Relaxed structures: CsRbLi2Cd2Te4

In CsRbLi2Cd2Te4, every Cs atom was replaced by K or Tl. Each began in the structure of CsRbLi2Cd2Te4, and the atoms and the lattice relaxed within its symmetry.

CsRbLi2Cd2Te4 (C222), relaxed in PBEsol (our DFT code):
{"group": "C222", "cell": {"a": 6.457, "b": 15.311, "c": 6.454}, "sites": [["Cd", "4k", 0.25, 0.25, 0.7491], ["Cs", "2c", 0, 0.5, 0.5], ["Li", "4k", 0.25, 0.25, 0.2504], ["Rb", "2a", 0, 0, 0], ["Te", "4g", 0, 0.3599, 0], ["Te", "4h", 0, 0.1395, 0.5]]}

CsRbLi2Cd2Te4 (C222), relaxed in LDA (GPAW):
{"group": "C222", "cell": {"a": 6.343, "b": 15.009, "c": 6.339}, "sites": [["Cd", "4k", 0.25, 0.25, 0.7489], ["Cs", "2c", 0, 0.5, 0.5], ["Li", "4k", 0.25, 0.25, 0.2506], ["Rb", "2a", 0, 0, 0], ["Te", "4g", 0, 0.3613, 0], ["Te", "4h", 0, 0.138, 0.5]]}

RbKLi2Cd2Te4 (C222), relaxed in r2SCAN (our DFT code):
{"group": "C222", "cell": {"a": 6.475, "b": 15.338, "c": 6.474}, "sites": [["Cd", "4k", 0.25, 0.25, 0.7505], ["K", "2c", 0, 0.5, 0.5], ["Li", "4k", 0.25, 0.25, 0.2498], ["Rb", "2a", 0, 0, 0], ["Te", "4g", 0, 0.3617, 0], ["Te", "4h", 0, 0.1386, 0.5]]}

RbKLi2Cd2Te4 (C222), relaxed in HSE06 (our DFT code):
{"group": "C222", "cell": {"a": 6.482, "b": 15.374, "c": 6.482}, "sites": [["Cd", "4k", 0.25, 0.25, 0.7504], ["K", "2c", 0, 0.5, 0.5], ["Li", "4k", 0.25, 0.25, 0.2499], ["Rb", "2a", 0, 0, 0], ["Te", "4g", 0, 0.3608, 0], ["Te", "4h", 0, 0.1395, 0.5]]}

RbTlLi2Cd2Te4 (C222), relaxed in LDA (GPAW):
{"group": "C222", "cell": {"a": 6.203, "b": 14.674, "c": 6.201}, "sites": [["Cd", "4k", 0.25, 0.25, 0.7508], ["Li", "4k", 0.25, 0.25, 0.2496], ["Rb", "2a", 0, 0, 0], ["Te", "4g", 0, 0.3682, 0], ["Te", "4h", 0, 0.1324, 0.5], ["Tl", "2c", 0, 0.5, 0.5]]}

RbTlLi2Cd2Te4 (C222), relaxed in r2SCAN (our DFT code):
{"group": "C222", "cell": {"a": 6.437, "b": 15.251, "c": 6.435}, "sites": [["Cd", "4k", 0.25, 0.25, 0.7504], ["Li", "4k", 0.25, 0.25, 0.2497], ["Rb", "2a", 0, 0, 0], ["Te", "4g", 0, 0.3632, 0], ["Te", "4h", 0, 0.1372, 0.5], ["Tl", "2c", 0, 0.5, 0.5]]}

RbTlLi2Cd2Te4 (C222), relaxed in HSE06 (our DFT code):
{"group": "C222", "cell": {"a": 6.445, "b": 15.288, "c": 6.442}, "sites": [["Cd", "4k", 0.25, 0.25, 0.7503], ["Li", "4k", 0.25, 0.25, 0.2499], ["Rb", "2a", 0, 0, 0], ["Te", "4g", 0, 0.3624, 0], ["Te", "4h", 0, 0.138, 0.5], ["Tl", "2c", 0, 0.5, 0.5]]}
